Relaxed structures: MgZr2As2

Films of MgZr2As2 were cut with (100) or (101) faces. Each has the bulk's composition, and bare surfaces. Indices refer to the conventional cell of the ordered crystal (P4/mbm). The in-plane lattice was held at the bulk's, and all atoms relaxed.

The (100) surface of MgZr2As2 (P4/mbm), 14.6 Å film, relaxed in r2SCAN:
20
Lattice="7.34 0 0 0 3.6074 0 0 0 26.0972" pbc="T T F"
As 2.626 0 6.404
Zr 4.715 1.804 6.631
Mg 0.052 0 7.216
Zr 2.609 1.804 8.635
As 4.772 0 8.69
As 1.081 0 10.085
Zr 6.275 1.804 10.108
Mg 3.642 0 11.205
As 6.214 0 12.313
Zr 1.044 1.804 12.267
As 2.544 0 13.784
Zr 4.714 1.804 13.83
Mg 7.312 0 14.892
As 4.751 0 16.012
Zr 2.605 1.804 15.989
As 1.102 0 17.407
Zr 6.279 1.804 17.462
Mg 3.722 0 18.882
Zr 1.045 1.804 19.466
As 6.296 0 19.693

The (100) surface of MgZr2As2 (P4/mbm), 14.6 Å film, relaxed in PBEsol:
20
Lattice="7.2925 0 0 0 3.5536 0 0 0 26.0972" pbc="T T F"
As 2.625 0 6.469
Zr 4.715 1.777 6.677
Mg 0.048 0 7.279
As 4.726 0 8.707
Zr 2.582 1.777 8.686
As 1.056 0 10.12
Zr 6.22 1.777 10.129
Mg 3.616 0 11.22
As 6.185 0 12.304
Zr 1.043 1.777 12.286
As 2.539 0 13.793
Zr 4.689 1.777 13.812
Mg 7.263 0 14.877
As 4.702 0 15.977
Zr 2.573 1.777 15.968
As 1.08 0 17.39
Zr 6.228 1.777 17.412
Mg 3.694 0 18.818
Zr 1.069 1.777 19.42
As 6.271 0 19.629

The (101) surface of MgZr2As2 (P4/mbm), 12.8 Å film, relaxed in r2SCAN:
40
Lattice="7.34 0 0 0 8.1785 0 0 0 25.1261" pbc="T T F"
As 1.231 2.104 6.328
Zr 4.946 6.594 6.758
Mg 3.681 3.036 6.979
As 6.14 4.312 7.27
Zr 2.525 0.247 7.609
Zr 6.356 1.402 7.89
As 2.558 5.617 7.863
Mg 0.055 6.556 8.536
Zr 1.06 3.452 8.818
As 4.768 7.631 9.141
Zr 4.693 4.885 9.593
As 1.073 0.755 9.744
Mg 3.659 1.773 10.153
As 6.221 2.732 10.553
Zr 2.578 6.781 10.605
As 2.515 4.038 11.205
Zr 6.251 0.015 11.349
Mg 7.305 5.032 11.69
As 4.754 6.02 12.239
Zr 1.027 1.947 12.273
Zr 4.697 3.259 12.853
As 1.084 7.364 12.887
Mg 3.635 0.174 13.436
Zr 2.581 5.191 13.778
As 6.185 1.168 13.921
Zr 6.248 6.603 14.521
As 2.552 2.473 14.573
Mg 7.329 3.432 14.973
As 4.743 4.451 15.382
Zr 1.023 0.321 15.533
As 1.098 5.753 15.985
Zr 4.73 1.754 16.308
Mg 3.725 6.828 16.59
Zr 2.686 3.803 17.236
As 6.228 7.767 17.263
Zr 6.195 4.958 17.518
As 2.471 0.894 17.856
Mg 0.011 2.17 18.148
Zr 1.276 6.79 18.368
As 4.901 3.102 18.798

The (101) surface of MgZr2As2 (P4/mbm), 12.8 Å film, relaxed in PBEsol:
40
Lattice="7.2925 0 0 0 8.1122 0 0 0 25.1261" pbc="T T F"
As 1.192 2.08 6.414
Zr 4.903 6.482 6.816
Mg 3.662 2.98 7.041
As 6.131 4.235 7.332
Zr 2.507 0.219 7.672
As 2.558 5.547 7.915
Zr 6.288 1.391 7.991
Mg 0.045 6.484 8.601
Zr 1.08 3.424 8.887
As 4.722 7.539 9.177
Zr 4.675 4.821 9.64
As 1.048 0.748 9.786
Mg 3.633 1.733 10.193
As 6.202 2.686 10.562
Zr 2.546 6.717 10.632
As 2.52 4.009 11.232
Zr 6.2 0.002 11.359
Mg 7.261 4.991 11.706
As 4.714 5.953 12.237
Zr 1.036 1.942 12.286
Zr 4.683 3.221 12.841
As 1.068 7.323 12.889
Mg 3.614 0.172 13.42
Zr 2.553 5.161 13.767
As 6.167 1.154 13.894
Zr 6.192 6.558 14.494
As 2.556 2.478 14.565
Mg 7.279 3.431 14.933
As 4.694 4.416 15.34
Zr 1.029 0.343 15.486
As 1.076 5.737 15.949
Zr 4.726 1.74 16.239
Mg 3.691 6.792 16.526
Zr 2.642 3.773 17.135
As 6.205 7.729 17.211
Zr 6.153 4.945 17.454
As 2.485 0.928 17.794
Mg 0.016 2.183 18.085
Zr 1.257 6.794 18.31
As 4.838 3.084 18.712
